Relaxed structures: LaMn2GeSi

In LaMn2GeSi, the spins of the Mn atoms were started parallel, alternating in sign from one plane of Mn to the next, or absent. The atoms, the lattice and the sizes of the moments relaxed in each state.

LaMn2GeSi (I4mm), spins ferromagnetic, relaxed in PBEsol (VASP):
{"group": "I4mm", "cell": {"a": 3.982, "c": 10.684}, "sites": [["Ge", "2a", 0, 0, 0.627], ["La", "2a", 0, 0, 0.9998], ["Mn", "4b", 0, 0.5, 0.2551], ["Si", "2a", 0, 0, 0.3711]]}

LaMn2GeSi (I4mm), spins alternating (001) planes, relaxed in PBEsol (VASP):
{"group": "I4mm", "cell": {"a": 3.987, "c": 10.688}, "sites": [["Ge", "2a", 0, 0, 0.3732], ["La", "2a", 0, 0, 0.0001], ["Mn", "4b", 0, 0.5, 0.2449], ["Si", "2a", 0, 0, 0.6286]]}

LaMn2GeSi (I4mm), spins alternating (100) planes, relaxed in PBEsol (VASP):
{"group": "I4mm", "cell": {"a": 4.028, "c": 10.718}, "sites": [["Ge", "2a", 0, 0, 0.3763], ["La", "2a", 0, 0, 0.9995], ["Mn", "4b", 0, 0.5, 0.2455], ["Si", "2a", 0, 0, 0.625]]}

LaMn2GeSi (started in I4mm), spins alternating (110) planes, relaxed in PBEsol (VASP):
{"group": "Fmm2", "cell": {"a": 5.677, "b": 5.71, "c": 10.483}, "sites": [["Ge", "4a", 0, 0, 0.626], ["La", "4a", 0, 0, 0.0003], ["Mn", "8b", 0.25, 0.25, 0.2552], ["Si", "4a", 0, 0, 0.3715]]}

LaMn2GeSi (I4mm), no spin, relaxed in PBEsol (VASP):
{"group": "I4mm", "cell": {"a": 4.019, "c": 10.29}, "sites": [["Ge", "2a", 0, 0, 0.6332], ["La", "2a", 0, 0, 0.0007], ["Mn", "4b", 0, 0.5, 0.2553], ["Si", "2a", 0, 0, 0.3637]]}
